Relaxed structures: UCu2P2

Biaxial strain was applied to UCu2P2 in the (10-10) plane. Positive strain is tensile. Indices refer to the conventional cell of the ordered crystal (P-3m1). The atoms and the rest of the lattice relaxed, so that the only stress is the imposed one.

UCu2P2 (P-3m1), +0.75% biaxial strain in the (10-10) plane, spin-polarized, relaxed in PBEsol:
{"group": "C2/m", "cell": {"a": 6.619, "b": 3.873, "c": 6.359, "beta": 90.4}, "sites": [["Cu", "4i", 0.1664, 0.5, 0.6315], ["P", "4i", 0.1675, 0.5, 0.2582], ["U", "2a", 0, 0, 0]]}

UCu2P2 (P-3m1), +1.5% biaxial strain in the (10-10) plane, spin-polarized, relaxed in PBEsol:
{"group": "C2/m", "cell": {"a": 6.58, "b": 3.902, "c": 6.406, "beta": 90.77}, "sites": [["Cu", "4i", 0.1664, 0.5, 0.6311], ["P", "4i", 0.1682, 0.5, 0.2584], ["U", "2a", 0, 0, 0]]}

UCu2P2 (P-3m1), +2.25% biaxial strain in the (10-10) plane, spin-polarized, relaxed in PBEsol:
{"group": "C2/m", "cell": {"a": 6.541, "b": 3.931, "c": 6.454, "beta": 91.08}, "sites": [["Cu", "4i", 0.1666, 0.5, 0.6307], ["P", "4i", 0.1687, 0.5, 0.2586], ["U", "2a", 0, 0, 0]]}

UCu2P2 (P-3m1), +2.25% biaxial strain in the (10-10) plane, other dimensions held, spin-polarized, relaxed in PBEsol:
{"group": "C2/m", "cell": {"a": 6.659, "b": 3.931, "c": 6.453, "beta": 90.0}, "sites": [["Cu", "4i", 0.1688, 0.5, 0.6316], ["P", "4i", 0.1661, 0.5, 0.2581], ["U", "2a", 0, 0, 0]]}
